Relaxed structures: SrLaY2Co

In SrLaY2Co, one La atom in 6 was replaced by Sc or Zr. All runs used one cell of 30 atoms, in which the atoms and the lattice relaxed.

SrLaY2Co (P2/m), relaxed in r2SCAN:
{"group": "P2/m", "cell": {"a": 5.346, "b": 5.55, "c": 5.551, "beta": 90.05}, "sites": [["Co", "1h", 0.5, 0.5, 0.5], ["La", "1f", 0, 0.5, 0.5], ["Sr", "1a", 0, 0, 0], ["Y", "1e", 0.5, 0.5, 0], ["Y", "1g", 0.5, 0, 0.5]]}

SrLaY2Co (P2/m), relaxed in PBEsol:
{"group": "P2/m", "cell": {"a": 5.293, "b": 5.447, "c": 5.444, "beta": 90.01}, "sites": [["Co", "1h", 0.5, 0.5, 0.5], ["La", "1f", 0, 0.5, 0.5], ["Sr", "1a", 0, 0, 0], ["Y", "1e", 0.5, 0.5, 0], ["Y", "1g", 0.5, 0, 0.5]]}

SrLaY2Co (P2/m), relaxed in HISS:
{"group": "P2/m", "cell": {"a": 5.366, "b": 5.56, "c": 5.555, "beta": 90.03}, "sites": [["Co", "1h", 0.5, 0.5, 0.5], ["La", "1f", 0, 0.5, 0.5], ["Sr", "1a", 0, 0, 0], ["Y", "1e", 0.5, 0.5, 0], ["Y", "1g", 0.5, 0, 0.5]]}

SrLaY2Co (P2/m), relaxed in HSE06:
{"group": "P2/m", "cell": {"a": 5.376, "b": 5.539, "c": 5.538, "beta": 90.04}, "sites": [["Co", "1h", 0.5, 0.5, 0.5], ["La", "1f", 0, 0.5, 0.5], ["Sr", "1a", 0, 0, 0], ["Y", "1e", 0.5, 0.5, 0], ["Y", "1g", 0.5, 0, 0.5]]}

Sc substituting for La in SrLaY2Co (P2/m), 1 in 6, relaxed in r2SCAN:
{"group": "C2/m", "cell": {"a": 15.28, "b": 11.056, "c": 11.928, "beta": 105.98}, "sites": [["Co", "4i", 0.0816, 0.5, 0.3366], ["Co", "4i", 0.084, 0, 0.3336], ["Co", "4i", 0.2471, 0.5, 0.0036], ["La", "2c", 0, 0, 0.5], ["La", "4i", 0.1619, 0, 0.1653], ["La", "4i", 0.1683, 0.5, 0.1679], ["Sc", "2d", 0, 0.5, 0.5], ["Sr", "4g", 0, 0.2543, 0], ["Sr", "8j", 0.1663, 0.2551, 0.6629], ["Y", "4e", 0.25, 0.25, 0], ["Y", "4i", 0.0835, 0.5, 0.8259], ["Y", "4i", 0.0837, 0, 0.8323], ["Y", "4i", 0.2469, 0.5, 0.5002], ["Y", "8j", 0.0811, 0.254, 0.3368]]}

Sc substituting for La in SrLaY2Co (P2/m), 1 in 6, relaxed in PBEsol:
{"group": "C2/m", "cell": {"a": 15.063, "b": 10.851, "c": 11.786, "beta": 106.51}, "sites": [["Co", "4i", 0.082, 0.5, 0.336], ["Co", "4i", 0.084, 0, 0.3333], ["Co", "4i", 0.2474, 0.5, 0.0034], ["La", "2c", 0, 0, 0.5], ["La", "4i", 0.1635, 0, 0.1658], ["La", "4i", 0.1675, 0.5, 0.1683], ["Sc", "2d", 0, 0.5, 0.5], ["Sr", "4g", 0, 0.2523, 0], ["Sr", "8j", 0.1654, 0.255, 0.663], ["Y", "4e", 0.25, 0.25, 0], ["Y", "4i", 0.0832, 0.5, 0.8275], ["Y", "4i", 0.084, 0, 0.8322], ["Y", "4i", 0.2472, 0.5, 0.4999], ["Y", "8j", 0.0817, 0.2533, 0.3364]]}

Sc substituting for La in SrLaY2Co (P2/m), 1 in 6, relaxed in HSE06:
{"group": "C2/m", "cell": {"a": 15.319, "b": 11.021, "c": 11.981, "beta": 106.34}, "sites": [["Co", "4i", 0.0803, 0.5, 0.3403], ["Co", "4i", 0.0836, 0, 0.334], ["Co", "4i", 0.2488, 0.5, 0.0013], ["La", "2c", 0, 0, 0.5], ["La", "4i", 0.1627, 0, 0.1646], ["La", "4i", 0.1693, 0.5, 0.1689], ["Sc", "2d", 0, 0.5, 0.5], ["Sr", "4g", 0, 0.2529, 0], ["Sr", "8j", 0.1648, 0.2559, 0.6635], ["Y", "4e", 0.25, 0.25, 0], ["Y", "4i", 0.0826, 0.5, 0.8274], ["Y", "4i", 0.0829, 0, 0.8316], ["Y", "4i", 0.2482, 0.5, 0.5004], ["Y", "8j", 0.0826, 0.2545, 0.3371]]}

Zr substituting for La in SrLaY2Co (P2/m), 1 in 6, relaxed in r2SCAN:
{"group": "C2/m", "cell": {"a": 15.243, "b": 11.08, "c": 11.865, "beta": 105.47}, "sites": [["Co", "4i", 0.0804, 0.5, 0.339], ["Co", "4i", 0.0838, 0, 0.3329], ["Co", "4i", 0.2478, 0.5, 0.0028], ["La", "2c", 0, 0, 0.5], ["La", "4i", 0.1604, 0, 0.1642], ["La", "4i", 0.1666, 0.5, 0.1699], ["Sr", "4g", 0, 0.2546, 0], ["Sr", "8j", 0.168, 0.2566, 0.662], ["Y", "4e", 0.25, 0.25, 0], ["Y", "4i", 0.0848, 0, 0.8318], ["Y", "4i", 0.0855, 0.5, 0.8247], ["Y", "4i", 0.2469, 0.5, 0.5021], ["Y", "8j", 0.0782, 0.2536, 0.3382], ["Zr", "2d", 0, 0.5, 0.5]]}

Zr substituting for La in SrLaY2Co (P2/m), 1 in 6, relaxed in PBEsol:
{"group": "C2/m", "cell": {"a": 15.03, "b": 10.874, "c": 11.733, "beta": 106.07}, "sites": [["Co", "4i", 0.0813, 0.5, 0.3372], ["Co", "4i", 0.0838, 0, 0.3328], ["Co", "4i", 0.2478, 0.5, 0.0029], ["La", "2c", 0, 0, 0.5], ["La", "4i", 0.1617, 0, 0.1645], ["La", "4i", 0.166, 0.5, 0.1699], ["Sr", "4g", 0, 0.2536, 0], ["Sr", "8j", 0.1673, 0.2561, 0.6617], ["Y", "4e", 0.25, 0.25, 0], ["Y", "4i", 0.085, 0, 0.8317], ["Y", "4i", 0.0853, 0.5, 0.8253], ["Y", "4i", 0.2467, 0.5, 0.5019], ["Y", "8j", 0.0785, 0.2532, 0.3376], ["Zr", "2d", 0, 0.5, 0.5]]}

Zr substituting for La in SrLaY2Co (P2/m), 1 in 6, relaxed in HISS:
{"group": "C2/m", "cell": {"a": 15.285, "b": 11.093, "c": 11.89, "beta": 105.4}, "sites": [["Co", "4i", 0.0786, 0.5, 0.3426], ["Co", "4i", 0.0828, 0, 0.3334], ["Co", "4i", 0.2495, 0.5, 0.001], ["La", "2c", 0, 0, 0.5], ["La", "4i", 0.1612, 0, 0.1633], ["La", "4i", 0.1675, 0.5, 0.1731], ["Sr", "4g", 0, 0.253, 0], ["Sr", "8j", 0.1651, 0.2579, 0.6635], ["Y", "4e", 0.25, 0.25, 0], ["Y", "4i", 0.0837, 0, 0.8318], ["Y", "4i", 0.085, 0.5, 0.8279], ["Y", "4i", 0.2484, 0.5, 0.5035], ["Y", "8j", 0.0813, 0.2542, 0.3401], ["Zr", "2d", 0, 0.5, 0.5]]}

Zr substituting for La in SrLaY2Co (P2/m), 1 in 6, relaxed in HSE06:
{"group": "C2/m", "cell": {"a": 15.273, "b": 11.049, "c": 11.91, "beta": 105.74}, "sites": [["Co", "4i", 0.0791, 0.5, 0.3418], ["Co", "4i", 0.0831, 0, 0.3334], ["Co", "4i", 0.2492, 0.5, 0.0015], ["La", "2c", 0, 0, 0.5], ["La", "4i", 0.1614, 0, 0.1637], ["La", "4i", 0.1674, 0.5, 0.1726], ["Sr", "4g", 0, 0.2529, 0], ["Sr", "8j", 0.1655, 0.2576, 0.6628], ["Y", "4e", 0.25, 0.25, 0], ["Y", "4i", 0.0839, 0, 0.8316], ["Y", "4i", 0.085, 0.5, 0.8275], ["Y", "4i", 0.2482, 0.5, 0.5029], ["Y", "8j", 0.0805, 0.2539, 0.339], ["Zr", "2d", 0, 0.5, 0.5]]}
